Monoclinic In2GaBi3 from first principles

This crystal was built from In2AlSb3 (Cm; itself made from InSb by substitution) by replacing Sb by Bi, then replacing Al by Ga.

Method
PBEsol: plane-wave DFT, gave the structure
HSE06: hybrid DFT, relaxed for itself
HSE12s+SOC: hybrid DFT, relaxed for itself
PET-OMAD-S: machine-learned potential, relaxed for itself

Computing times, on virtual CPUs of a shared AMD EPYC server
Method | k-points | One run
PBEsol | 9×9×5 | 82 s on 1 CPU
r2SCAN | 9×9×5 | 80 s on 1 CPU
HSE12s+SOC | 7×7×4 | 4.2 min on 16 CPUs
HSE06 | 7×7×4 | 79 s on 4 CPUs
PET-OMAD-S | n/a | under 1 s on 1 CPU
One run is the wall time to compute the 6-atom cell from scratch, at fixed geometry with those k-points, plus any analysis of its bands, orbitals and charges, which differs between methods.

PBEsol: This metal's shear constants change too much with the k-mesh or smearing to give. HSE06 tends to make a metal's bands too wide and its moments too large, so a GGA is often nearer to measurement. HSE12s+SOC tends to make a metal's bands too wide and its moments too large, so a GGA is often nearer to measurement. HSE12s is a refit of the screened hybrid HSE06, with more exact exchange of half the range. The density of states is a broadened average over interpolated bands, and can be 20% or more from the value at the Fermi level itself.

Structure
The crystal is monoclinic, Cm (No. 8), with a = 6.490 Å, b = 6.009 Å, c = 8.769 Å, β = 102.0°. Its sites are Ga 2a (0.121, 0, 0.621); In 2a (0.439, 0, 0.918), 2a (0.754, 0, 0.264); Bi 2a (0.980, 0, 0.981), 2a (0.671, 0, 0.635), 2a (0.284, 0, 0.330).

Stability
At 0 K, PBEsol finds no imaginary vibration at the zone centre, though HSE06 finds it unstable against strain. In PBEsol it is unstable against its elements.

Properties
Property | PBEsol | HSE06 | HSE12s+SOC | PET-OMAD-S
Formation energy (eV/atom) | 0.042 | 0.045 | n/a | 0.036
Volume per atom (Å³) | 27.87 | 28.45 | 29.07 | 27.85
Bulk modulus (GPa) | 50 | n/a | n/a | 48
Density of states at E_F (states/eV per atom) | 0.43 | 0.38 | 0.43 | n/a
Highest phonon at Γ (cm⁻¹) | 120 | 118 | n/a | 116

It has no band gap in PBEsol. It has none in HSE12s+SOC or HSE06 either.